Relaxed structures: K2RbBiCl6

Hydrostatic pressure was applied to K2RbBiCl6. The atoms and the lattice relaxed at each pressure.

K2RbBiCl6 (Fm-3m), unstable to distortion according to a learned potential, relaxed in PBEsol (GPAW):
{"group": "Fm-3m", "cell": {"a": 11.386}, "sites": [["Bi", "4a", 0, 0, 0], ["Cl", "24e", 0, 0, 0.2351], ["K", "8c", 0.25, 0.25, 0.25], ["Rb", "4b", 0, 0, 0.5]]}

K2RbBiCl6 (Fm-3m), unstable to distortion according to a learned potential, relaxed in LAK (VASP):
{"group": "Fm-3m", "cell": {"a": 11.491}, "sites": [["Bi", "4a", 0, 0, 0], ["Cl", "24e", 0, 0, 0.236], ["K", "8c", 0.25, 0.25, 0.25], ["Rb", "4b", 0, 0, 0.5]]}

K2RbBiCl6 (Fm-3m), unstable to distortion according to a learned potential, relaxed in optB88-vdW (SIESTA):
{"group": "Fm-3m", "cell": {"a": 11.445}, "sites": [["Bi", "4a", 0, 0, 0], ["Cl", "24e", 0, 0, 0.2376], ["K", "8c", 0.25, 0.25, 0.25], ["Rb", "4b", 0, 0, 0.5]]}

K2RbBiCl6 (Fm-3m), at 1.5 GPa, relaxed in PBEsol (GPAW):
{"group": "Fm-3m", "cell": {"a": 11.112}, "sites": [["Bi", "4a", 0, 0, 0], ["Cl", "24e", 0, 0, 0.238], ["K", "8c", 0.25, 0.25, 0.25], ["Rb", "4b", 0, 0, 0.5]]}

K2RbBiCl6 (Fm-3m), at 1.5 GPa, relaxed in optB88-vdW (SIESTA):
{"group": "Fm-3m", "cell": {"a": 11.204}, "sites": [["Bi", "4a", 0, 0, 0], ["Cl", "24e", 0, 0, 0.2398], ["K", "8c", 0.25, 0.25, 0.25], ["Rb", "4b", 0, 0, 0.5]]}

K2RbBiCl6 (Fm-3m), at 3 GPa, relaxed in PBEsol (GPAW):
{"group": "Fm-3m", "cell": {"a": 10.917}, "sites": [["Bi", "4a", 0, 0, 0], ["Cl", "24e", 0, 0, 0.2398], ["K", "8c", 0.25, 0.25, 0.25], ["Rb", "4b", 0, 0, 0.5]]}

K2RbBiCl6 (Fm-3m), at 3 GPa, relaxed in optB88-vdW (SIESTA):
{"group": "Fm-3m", "cell": {"a": 11.019}, "sites": [["Bi", "4a", 0, 0, 0], ["Cl", "24e", 0, 0, 0.2414], ["K", "8c", 0.25, 0.25, 0.25], ["Rb", "4b", 0, 0, 0.5]]}

K2RbBiCl6 (Fm-3m), at 4.5 GPa, relaxed in PBEsol (GPAW):
{"group": "Fm-3m", "cell": {"a": 10.763}, "sites": [["Bi", "4a", 0, 0, 0], ["Cl", "24e", 0, 0, 0.2412], ["K", "8c", 0.25, 0.25, 0.25], ["Rb", "4b", 0, 0, 0.5]]}

K2RbBiCl6 (Fm-3m), at 4.5 GPa, relaxed in LAK (VASP):
{"group": "Fm-3m", "cell": {"a": 10.899}, "sites": [["Bi", "4a", 0, 0, 0], ["Cl", "24e", 0, 0, 0.241], ["K", "8c", 0.25, 0.25, 0.25], ["Rb", "4b", 0, 0, 0.5]]}

K2RbBiCl6 (Fm-3m), at 4.5 GPa, relaxed in optB88-vdW (SIESTA):
{"group": "Fm-3m", "cell": {"a": 10.87}, "sites": [["Bi", "4a", 0, 0, 0], ["Cl", "24e", 0, 0, 0.2425], ["K", "8c", 0.25, 0.25, 0.25], ["Rb", "4b", 0, 0, 0.5]]}
